Orthorhombic MgLaAlO4 from first principles

MgLaAlO4 was built from MgLaLuO4 (Aem2; itself made from MgLa2O4 by substitution) by replacing Lu by Al.

How was it computed?
We optimised the atoms and lattice with plane-wave r2SCAN in VASP, keeping the symmetry. For comparison we relaxed it with PBEsol (VASP) and the machine-learned potential MACE-MPA-0.

Computing times, on virtual CPUs of a shared Intel Xeon server
Method | k-points | One run
r2SCAN (VASP) | 5×5×5 | 2.7 min on 4 CPUs
PBEsol (VASP) | 5×5×5 | 2.6 min on 2 CPUs
SCAN (VASP) | 5×5×5 | 11 min on 1 CPU
MACE-MPA-0 | n/a | under 1 s on 1 CPU
One run is the wall time to compute the 14-atom cell from scratch, at fixed geometry with those k-points, plus any analysis of its bands, orbitals and charges, which differs between methods.

A machine-learned potential finds that this structure, once disturbed, distorts and gains at least 21 meV per atom.

Where are the atoms?
data_MgLaAlO4
_symmetry_space_group_name_H-M 'Aem2'
_symmetry_Int_Tables_number 39
_cell_length_a 5.215
_cell_length_b 5.568
_cell_length_c 12.663
_cell_angle_alpha 90
_cell_angle_beta 90
_cell_angle_gamma 90
loop_
_atom_site_label
_atom_site_fract_x
_atom_site_fract_y
_atom_site_fract_z
O1 0 0 0.3454
O2 0.1376 0.25 0.5455
O3 0.508 0.25 0.4072
O4 0.5 0 0.1959
Mg1 0.6932 0.25 0.277
La1 0.3016 0.25 0.073
Al1 0.1766 0.25 0.4059

La has 4 O at 2.32 to 2.33 Å; Mg has 5 O at 1.91 to 2.29 Å; Al has 4 O at 1.73 to 1.84 Å.

What does the calculation predict?
Method | Band gap (eV) | Formation energy (eV/atom) | Volume per atom (Å³) | Harmonic-mean electron mass (m_e)
r2SCAN | 3.17 | −3.200 | 13.13 | 0.481
PBEsol | 2.54 | −2.974 | 12.99 | 0.439
MACE-MPA-0 | n/a | −3.043 | 13.61 | n/a

In r2SCAN the gap is indirect; the valence edge is mainly O p.

What is known of its stability?
At 0 K, MACE-MPA-0 finds it unstable, with imaginary vibration at the zone centre (down to 91i cm⁻¹).